AgB3P3 (Pm)

The starting structure is that of LiC6 (P6/mmm), with C replaced by equal parts of B and P and Li replaced by Ag in one ordered arrangement.

How was it computed?
We optimised the atoms and lattice with plane-wave PBE in VASP, keeping the symmetry. For comparison we relaxed it with the machine-learned potential PET-OMAD-S.

Computing times, on virtual CPUs of a shared server
Method | k-points | One run
PBE (VASP) | 8×9×8 | 2.7 min on 1 CPU
rSCAN (VASP) | 8×9×8 | 4.5 min on 2 CPUs
PET-OMAD-S | n/a | under 1 s on 1 CPU
One run is the wall time to compute the 7-atom cell from scratch, at fixed geometry with those k-points, plus any analysis of its bands, orbitals and charges, which differs between methods.

A machine-learned potential finds that this structure, once disturbed, distorts and gains at least 20 meV per atom. The density of states is a broadened average over interpolated bands, and can be 20% or more from the value at the Fermi level itself. The formation energy's elemental references include orthorhombic P.

Where are the atoms?
The crystal is monoclinic (Pm). Its primitive cell in POSCAR format:
AgB3P3
1.0
5.6646 0 0.0065
0 4.2954 0
-2.8267 0 4.8686
B P Ag
3 3 1
Direct
0.0217 0.5 0.6132
0.7106 0.5 0.9912
0.0005 0.5 0.3064
0.3335 0.5 0.3036
0.7188 0.5 0.6597
0.3538 0.5 0.9404
0.861 0 0.1856

What is known of its stability?
At 0 K, PET-OMAD-S finds it unstable, with imaginary vibration at the zone centre (down to 132i cm⁻¹). In PBE it is unstable against its elements.

What does the calculation predict?
Property | PBE | PET-OMAD-S
Formation energy (eV/atom) | 0.176 | 0.213
Volume per atom (Å³) | 16.93 | 16.54
Density of states at E_F (states/eV per atom) | 0.18 | n/a

It has no band gap in PBE. The tight-binding model GFN1-xTB has no result, as it relaxes the crystal to another structure.